Crystal record: YLuZn17 (R3m)

YLuZn17 was built from Y2Zn17 (R-3m) by replacing 50% of the Y by Lu in an ordered pattern.

Structure relaxed by r2SCAN in the program VASP. Relaxed separately: the machine-learned potential PET-OMat-S.

Computing times, on virtual CPUs of a shared AMD EPYC server
Method | k-points | One run
r2SCAN (VASP) | 5×5×5 | not given
r2SCAN (GPAW) | 5×5×5 | 39 min on 8 CPUs
LAK (VASP) | 5×5×5 | not given
PET-OMat-S | n/a | under 1 s on 1 CPU
One run is the wall time to compute the 19-atom cell from scratch, at fixed geometry with those k-points, plus any analysis of its bands, orbitals and charges, which differs between methods.

The density of states is a broadened average over interpolated bands, and can be 20% or more from the value at the Fermi level itself. The k-mesh alone can make changes of about 3% in the density of states, so its trend here is hardly resolved.

The crystal is trigonal, R3m (No. 160, hexagonal axes), with a = 8.842 Å, c = 12.931 Å. Its sites are Zn 9b (0.1719, 0.3438, 0.1801), 3a (0, 0, 0.0982), 3a (0, 0, 0.8990), 9b (0.3306, 0.1653, 0.1674), 18c (0.2983, 0.0014, 0.0000), 9b (0.0062, 0.5031, 0.1533); Lu 3a (0, 0, 0.6645); Y 3a (0, 0, 0.3358).

Property | Method and value
Formation energy (eV/atom) | r2SCAN gives −0.258, PET-OMat-S gives −0.225
Volume per atom (Å³) | r2SCAN gives 15.36, PET-OMat-S gives 15.99
Bulk modulus (GPa) | PET-OMat-S gives 79
Density of states within 0.4 eV of E_F (states/eV per atom) | r2SCAN gives 0.22

It has no band gap in r2SCAN.

At 0 K, PET-OMat-S finds no imaginary vibration at the zone centre.